Relaxed structures: MnFe2Co3

Films of MnFe2Co3 were cut with (110) or (101) faces. Each has the bulk's composition, and bare surfaces. Indices refer to the conventional cell of the ordered crystal (P4/mmm). On the cubic axes of the simpler crystal in which Mn and Fe aren't told apart, (110) is of the type {110} and (101) is of the type {310}. The in-plane lattice was held at the bulk's, and all atoms relaxed.

MnFe2Co3 (P4/mmm), spin-polarized, relaxed in r2SCAN:
{"group": "P4/mmm", "cell": {"a": 2.841, "c": 8.558}, "sites": [["Co", "1d", 0.5, 0.5, 0.5], ["Co", "2h", 0.5, 0.5, 0.1752], ["Fe", "2g", 0, 0, 0.3335], ["Mn", "1a", 0, 0, 0]]}

The (110) surface of MnFe2Co3 (P4/mmm), 8.0 Å film, spin-polarized, relaxed in r2SCAN:
24
Lattice="8.5558 0 0 0 4.0186 0 0 0 18.9665" pbc="T T F"
Mn 0 2.009 6.432
Co 1.527 0 6.476
Co 4.278 0 6.537
Co 7.029 0 6.476
Fe 2.881 2.009 6.535
Fe 5.675 2.009 6.535
Mn 0 0 8.443
Fe 2.845 0 8.471
Fe 5.711 0 8.471
Co 1.487 2.009 8.48
Co 4.278 2.009 8.493
Co 7.069 2.009 8.48
Co 1.487 0 10.487
Co 4.278 0 10.473
Co 7.069 0 10.487
Mn 0 2.009 10.524
Fe 2.845 2.009 10.495
Fe 5.711 2.009 10.495
Fe 2.881 0 12.431
Fe 5.675 0 12.431
Co 4.278 2.009 12.429
Mn 0 0 12.535
Co 1.527 2.009 12.491
Co 7.029 2.009 12.491

The (110) surface of MnFe2Co3 (P4/mmm), 8.0 Å film, spin-polarized, relaxed in PBEsol:
24
Lattice="8.4446 0 0 0 3.9762 0 0 0 18.9665" pbc="T T F"
Mn 0 1.988 6.43
Fe 2.834 1.988 6.524
Fe 5.611 1.988 6.524
Co 1.479 0 6.604
Co 4.222 0 6.621
Co 6.966 0 6.604
Mn 0 0 8.463
Fe 2.811 0 8.495
Fe 5.634 0 8.495
Co 1.432 1.988 8.488
Co 4.222 1.988 8.489
Co 7.012 1.988 8.488
Co 1.432 0 10.479
Co 4.222 0 10.477
Co 7.012 0 10.479
Mn 0 1.988 10.503
Fe 2.811 1.988 10.472
Fe 5.634 1.988 10.472
Co 4.222 1.988 12.346
Fe 2.834 0 12.442
Fe 5.611 0 12.442
Co 1.479 1.988 12.362
Co 6.966 1.988 12.362
Mn 0 0 12.536

The (101) surface of MnFe2Co3 (P4/mmm), 10.7 Å film, spin-polarized, relaxed in r2SCAN:
24
Lattice="9.0153 0 0 0 2.8416 0 0 0 22.7861" pbc="T T F"
Fe 5.32 0 6.529
Co 1.326 1.421 6.497
Mn 8.143 0 7.221
Co 3.598 1.421 7.387
Co 6.26 1.421 8.165
Fe 1.816 0 8.296
Co 0.05 1.421 9.115
Fe 4.505 0 9.159
Mn 7.209 0 10.023
Co 2.71 1.421 10.079
Fe 0.885 0 10.921
Co 5.352 1.421 10.929
Fe 3.622 0 11.865
Co 8.17 1.421 11.857
Co 1.797 1.421 12.707
Mn 6.313 0 12.764
Fe 0.002 0 13.627
Co 4.457 1.421 13.671
Fe 2.692 0 14.49
Co 7.262 1.421 14.621
Co 0.909 1.421 15.399
Mn 5.38 0 15.565
Fe 8.202 0 16.257
Co 3.181 1.421 16.289

The (101) surface of MnFe2Co3 (P4/mmm), 10.7 Å film, spin-polarized, relaxed in PBEsol:
24
Lattice="8.9004 0 0 0 2.8116 0 0 0 22.7861" pbc="T T F"
Fe 5.285 0 6.604
Co 1.151 1.406 6.628
Mn 8.075 0 7.287
Co 3.596 1.406 7.438
Co 6.227 1.406 8.247
Fe 1.796 0 8.312
Fe 4.446 0 9.179
Co 0.028 1.406 9.159
Mn 7.121 0 10.047
Co 2.675 1.406 10.096
Fe 0.877 0 10.934
Co 5.316 1.406 10.948
Co 8.034 1.406 11.838
Fe 3.573 0 11.852
Mn 6.229 0 12.739
Co 1.775 1.406 12.69
Fe 0.004 0 13.607
Co 4.422 1.406 13.627
Fe 2.654 0 14.474
Co 7.123 1.406 14.539
Co 0.854 1.406 15.349
Mn 5.275 0 15.499
Fe 8.065 0 16.182
Co 3.299 1.406 16.158
